KLaFeTaO6 (F-43m)

This crystal was built from KLaFeNbO6 (F-43m) by replacing Nb by Ta.

How was it computed?
PBEsol: plane-wave DFT (GPAW), gave the structure
PET-OMat-S: machine-learned potential, relaxed for itself
SCAN: meta-GGA DFT (VASP), at the PBEsol geometry
PW91: plane-wave DFT (VASP), at the PBEsol geometry

Computing times, on virtual CPUs of a shared server
Method | k-points | One run
PBEsol (GPAW) | 7×7×7 | 1.9 min on 4 CPUs
PW91 (VASP) | 7×7×7 | not given
SCAN (VASP) | 7×7×7 | not given
PET-OMat-S | n/a | under 1 s on 1 CPU
One run is the wall time to compute the 10-atom cell from scratch, at fixed geometry with those k-points, plus any analysis of its bands, orbitals and charges, which differs between methods.

A machine-learned potential finds that this structure, once disturbed, distorts and gains at least 24 meV per atom. The density of states is a broadened average over interpolated bands, and can be 20% or more from the value at the Fermi level itself. PBEsol often misses the gap of magnetic compounds like this one. The spins were started parallel, and another order may lie lower. A review of the runs doubts the density of states, spin moment per atom, formation energy and band gap from PW91 (VASP) and SCAN (VASP), as the run may have ended in a false, metastable or unconverged electronic or spin state.

Where are the atoms?
The crystal is cubic, F-43m (No. 216), with a = 7.913 Å. Its sites are O 24f (0, 0, 0.251); K 4c (1/4, 1/4, 1/4); Fe 4a (0, 0, 0); Ta 4b (0, 0, 1/2); La 4d (1/4, 1/4, 3/4).

What does the calculation predict?
Property | Method and value
Formation energy (eV/atom) | PBEsol gives −2.479
Spin moment per atom (μB) | PBEsol gives 0.47, SCAN gives 0.20, PW91 gives 0.22
Volume per atom (Å³) | PBEsol gives 12.39, PET-OMat-S gives 12.41
Density of states at E_F (states/eV per atom) | PBEsol gives 0.24, SCAN gives 0.64, PW91 gives 0.63

It has no band gap in PBEsol, and the states at the Fermi level are mainly Fe d and O p.

What is known of its stability?
At 0 K, PET-OMat-S finds it unstable, with imaginary vibration at the zone centre (down to 155i cm⁻¹).